Relaxed structures: BaCuTiO4

Hydrostatic pressure was applied to BaCuTiO4. The atoms and the lattice relaxed at each pressure.

BaCuTiO4 (I4mm), at 2 GPa, relaxed in PBEsol (VASP):
{"group": "I4mm", "cell": {"a": 3.701, "c": 12.591}, "sites": [["Ba", "2a", 0, 0, 0.3568], ["Cu", "2a", 0, 0, 0.0276], ["O", "4b", 0, 0.5, 0.02], ["O", "4b", 0, 0.5, 0.2133], ["Ti", "2a", 0, 0, 0.6491]]}

BaCuTiO4 (I4mm), at 4 GPa, relaxed in PBEsol (VASP):
{"group": "I4mm", "cell": {"a": 3.689, "c": 12.517}, "sites": [["Ba", "2a", 0, 0, 0.357], ["Cu", "2a", 0, 0, 0.028], ["O", "4b", 0, 0.5, 0.0198], ["O", "4b", 0, 0.5, 0.2133], ["Ti", "2a", 0, 0, 0.6488]]}

BaCuTiO4 (I4mm), at 6 GPa, relaxed in PBEsol (VASP):
{"group": "I4mm", "cell": {"a": 3.677, "c": 12.451}, "sites": [["Ba", "2a", 0, 0, 0.3571], ["Cu", "2a", 0, 0, 0.0284], ["O", "4b", 0, 0.5, 0.0196], ["O", "4b", 0, 0.5, 0.2134], ["Ti", "2a", 0, 0, 0.6485]]}

BaCuTiO4 (I4mm), at 8 GPa, relaxed in PBEsol (VASP):
{"group": "I4mm", "cell": {"a": 3.667, "c": 12.385}, "sites": [["Ba", "2a", 0, 0, 0.3572], ["Cu", "2a", 0, 0, 0.0289], ["O", "4b", 0, 0.5, 0.0194], ["O", "4b", 0, 0.5, 0.2134], ["Ti", "2a", 0, 0, 0.6482]]}
